Relaxed structures: SeO2

Biaxial strain was applied to SeO2 in the (001) plane. Positive strain is tensile. The atoms and the rest of the lattice relaxed, so that the only stress is the imposed one.

SeO2 (Pmc21), relaxed in r2SCAN+D3(BJ) (VASP):
{"group": "Pmc2_1", "cell": {"a": 5.083, "b": 4.494, "c": 14.694}, "sites": [["O", "2a", 0, 0.1036, 0.7329], ["O", "2a", 0, 0.3325, 0.9751], ["O", "2b", 0.5, 0.025, 0.0867], ["O", "2b", 0.5, 0.4501, 0.8398], ["O", "4c", 0.2489, 0.4386, 0.1702], ["O", "4c", 0.2501, 0.1314, 0.4207], ["Se", "2a", 0, 0.0209, 0.501], ["Se", "2a", 0, 0.4605, 0.753], ["Se", "2b", 0.5, 0.162, 0.1899], ["Se", "2b", 0.5, 0.408, 0.4422]]}

SeO2 (Pmc21), relaxed in rev-vdW-DF2 (VASP):
{"group": "Pmc2_1", "cell": {"a": 5.145, "b": 4.531, "c": 14.654}, "sites": [["O", "2a", 0, 0.098, 0.7333], ["O", "2a", 0, 0.3335, 0.9744], ["O", "2b", 0.5, 0.025, 0.086], ["O", "2b", 0.5, 0.4451, 0.8392], ["O", "4c", 0.2484, 0.4415, 0.1695], ["O", "4c", 0.2497, 0.1338, 0.4198], ["Se", "2a", 0, 0.0202, 0.5021], ["Se", "2a", 0, 0.4558, 0.7546], ["Se", "2b", 0.5, 0.1636, 0.1908], ["Se", "2b", 0.5, 0.4118, 0.4433]]}

SeO2 (Pmc21), -1% biaxial strain in the (001) plane, relaxed in r2SCAN+D3(BJ) (VASP):
{"group": "Pmc2_1", "cell": {"a": 5.033, "b": 4.445, "c": 14.877}, "sites": [["O", "2a", 0, 0.1026, 0.734], ["O", "2a", 0, 0.3455, 0.9768], ["O", "2b", 0.5, 0.0235, 0.0859], ["O", "2b", 0.5, 0.4603, 0.8385], ["O", "4c", 0.2492, 0.4377, 0.1707], ["O", "4c", 0.2504, 0.1198, 0.4209], ["Se", "2a", 0, 0.0132, 0.5013], ["Se", "2a", 0, 0.4643, 0.7532], ["Se", "2b", 0.5, 0.1548, 0.1887], ["Se", "2b", 0.5, 0.403, 0.4407]]}

SeO2 (Pmc21), -1% biaxial strain in the (001) plane, relaxed in rev-vdW-DF2 (VASP):
{"group": "Pmc2_1", "cell": {"a": 5.093, "b": 4.483, "c": 14.877}, "sites": [["O", "2a", 0, 0.0996, 0.7346], ["O", "2a", 0, 0.3513, 0.9764], ["O", "2b", 0.5, 0.0227, 0.0852], ["O", "2b", 0.5, 0.4612, 0.8378], ["O", "4c", 0.2487, 0.4386, 0.1702], ["O", "4c", 0.25, 0.1169, 0.4201], ["Se", "2a", 0, 0.008, 0.5023], ["Se", "2a", 0, 0.4623, 0.7547], ["Se", "2b", 0.5, 0.154, 0.1895], ["Se", "2b", 0.5, 0.4018, 0.4414]]}

SeO2 (Pmc21), -2% biaxial strain in the (001) plane, relaxed in r2SCAN+D3(BJ) (VASP):
{"group": "Pmc2_1", "cell": {"a": 4.982, "b": 4.4, "c": 15.05}, "sites": [["O", "2a", 0, 0.1018, 0.7349], ["O", "2a", 0, 0.3562, 0.9784], ["O", "2b", 0.5, 0.0217, 0.0851], ["O", "2b", 0.5, 0.4688, 0.8373], ["O", "4c", 0.2494, 0.4365, 0.1712], ["O", "4c", 0.2505, 0.1105, 0.4212], ["Se", "2a", 0, 0.0074, 0.5016], ["Se", "2a", 0, 0.4679, 0.7534], ["Se", "2b", 0.5, 0.1478, 0.1876], ["Se", "2b", 0.5, 0.3998, 0.4392]]}

SeO2 (Pmc21), -2% biaxial strain in the (001) plane, relaxed in rev-vdW-DF2 (VASP):
{"group": "Pmc2_1", "cell": {"a": 5.041, "b": 4.438, "c": 15.075}, "sites": [["O", "2a", 0, 0.0992, 0.7357], ["O", "2a", 0, 0.3645, 0.9782], ["O", "2b", 0.5, 0.0213, 0.0844], ["O", "2b", 0.5, 0.473, 0.8365], ["O", "4c", 0.249, 0.4376, 0.1707], ["O", "4c", 0.2503, 0.1044, 0.4205], ["Se", "2a", 0, 0, 0.0025], ["Se", "2a", 0, 0.4665, 0.7548], ["Se", "2b", 0.5, 0.1468, 0.1882], ["Se", "2b", 0.5, 0.3958, 0.4397]]}

SeO2 (Pmc21), -3% biaxial strain in the (001) plane, relaxed in r2SCAN+D3(BJ) (VASP):
{"group": "Pmc2_1", "cell": {"a": 4.931, "b": 4.355, "c": 15.199}, "sites": [["O", "2a", 0, 0.1002, 0.7358], ["O", "2a", 0, 0.361, 0.9799], ["O", "2b", 0.5, 0.0195, 0.0845], ["O", "2b", 0.5, 0.4718, 0.8361], ["O", "4c", 0.2496, 0.4362, 0.1714], ["O", "4c", 0.2507, 0.1071, 0.4216], ["Se", "2a", 0, 0.0073, 0.5021], ["Se", "2a", 0, 0.4708, 0.7535], ["Se", "2b", 0.5, 0.1418, 0.1865], ["Se", "2b", 0.5, 0.4023, 0.4378]]}

SeO2 (Pmc21), -3% biaxial strain in the (001) plane, relaxed in rev-vdW-DF2 (VASP):
{"group": "Pmc2_1", "cell": {"a": 4.99, "b": 4.393, "c": 15.252}, "sites": [["O", "2a", 0, 0.0975, 0.7368], ["O", "2a", 0, 0.376, 0.9799], ["O", "2b", 0.5, 0.0209, 0.0836], ["O", "2b", 0.5, 0.4825, 0.8354], ["O", "4c", 0.2493, 0.4379, 0.1711], ["O", "4c", 0.2505, 0.0939, 0.4208], ["Se", "2a", 0, 0.0064, 0.0029], ["Se", "2a", 0, 0.4696, 0.755], ["Se", "2b", 0.5, 0.1409, 0.187], ["Se", "2b", 0.5, 0.3915, 0.4382]]}

SeO2 (Pmc21), -3% biaxial strain in the (001) plane, other dimensions held, relaxed in r2SCAN+D3(BJ) (VASP):
{"group": "Pmc2_1", "cell": {"a": 4.931, "b": 4.355, "c": 14.724}, "sites": [["O", "2a", 0, 0.0847, 0.7344], ["O", "2a", 0, 0.3425, 0.9781], ["O", "2b", 0.5, 0.0218, 0.0847], ["O", "2b", 0.5, 0.4426, 0.8367], ["O", "4c", 0.2494, 0.448, 0.17], ["O", "4c", 0.2508, 0.1291, 0.4208], ["Se", "2a", 0, 0.0244, 0.5032], ["Se", "2a", 0, 0.4545, 0.7543], ["Se", "2b", 0.5, 0.1561, 0.1888], ["Se", "2b", 0.5, 0.4218, 0.4406]]}

SeO2 (Pmc21), -3% biaxial strain in the (001) plane, other dimensions held, relaxed in rev-vdW-DF2 (VASP):
{"group": "Pmc2_1", "cell": {"a": 4.99, "b": 4.393, "c": 14.675}, "sites": [["O", "2a", 0, 0.0796, 0.7348], ["O", "2a", 0, 0.3453, 0.9774], ["O", "2b", 0.5, 0.0222, 0.0839], ["O", "2b", 0.5, 0.4402, 0.836], ["O", "4c", 0.249, 0.4509, 0.1692], ["O", "4c", 0.2505, 0.1291, 0.4199], ["Se", "2a", 0, 0.0222, 0.5043], ["Se", "2a", 0, 0.4506, 0.756], ["Se", "2b", 0.5, 0.1575, 0.1899], ["Se", "2b", 0.5, 0.4237, 0.4418]]}
